Relaxed structures: MnCuGa

Films of MnCuGa with (11-20) faces were cut to different thicknesses. Each has the bulk's composition, and bare surfaces. The in-plane lattice was held at the bulk's, and all atoms relaxed.

The (11-20) surface of MnCuGa (P-6m2), 4.1 Å film, spin-polarized, relaxed in PBEsol:
6
Lattice="2.6604 0 0 0 7.0559 0 0 0 15.0357" pbc="T T F"
Ga 1.33 5.756 6.284
Cu 1.33 1.298 6.419
Mn 0 3.53 6.83
Mn 0 0.002 8.206
Cu 1.33 4.826 8.616
Ga 1.33 2.228 8.752

The (11-20) surface of MnCuGa (P-6m2), 6.1 Å film, spin-polarized, relaxed in PBEsol:
9
Lattice="2.6604 0 0 0 7.0559 0 0 0 17.0715" pbc="T T F"
Ga 1.33 5.802 6.302
Cu 1.33 1.181 6.464
Mn 0 3.535 6.625
Mn 0 0.019 8.536
Ga 1.33 2.359 8.536
Cu 1.33 4.809 8.536
Mn 0 3.535 10.446
Cu 1.33 1.181 10.607
Ga 1.33 5.802 10.769

The (11-20) surface of MnCuGa (P-6m2), 8.1 Å film, spin-polarized, relaxed in PBEsol:
12
Lattice="2.6604 0 0 0 7.0559 0 0 0 19.1072" pbc="T T F"
Ga 1.33 5.802 6.333
Cu 1.33 1.195 6.466
Mn 0 3.515 6.615
Mn 0 0.017 8.492
Cu 1.33 4.747 8.525
Ga 1.33 2.364 8.555
Cu 1.33 1.219 10.582
Mn 0 3.545 10.615
Ga 1.33 5.892 10.552
Mn 0 7.043 12.492
Cu 1.33 4.723 12.642
Ga 1.33 2.274 12.774

The (11-20) surface of MnCuGa (P-6m2), 10.2 Å film, spin-polarized, relaxed in PBEsol:
15
Lattice="2.6604 0 0 0 7.0559 0 0 0 21.1429" pbc="T T F"
Ga 1.33 5.798 6.322
Cu 1.33 1.193 6.466
Mn 0 3.516 6.61
Mn 0 0.011 8.484
Cu 1.33 4.751 8.524
Ga 1.33 2.36 8.559
Cu 1.33 1.168 10.571
Mn 0 3.548 10.571
Ga 1.33 5.889 10.571
Ga 1.33 2.36 12.584
Cu 1.33 4.751 12.619
Mn 0 0.011 12.659
Mn 0 3.516 14.533
Cu 1.33 1.193 14.677
Ga 1.33 5.798 14.821
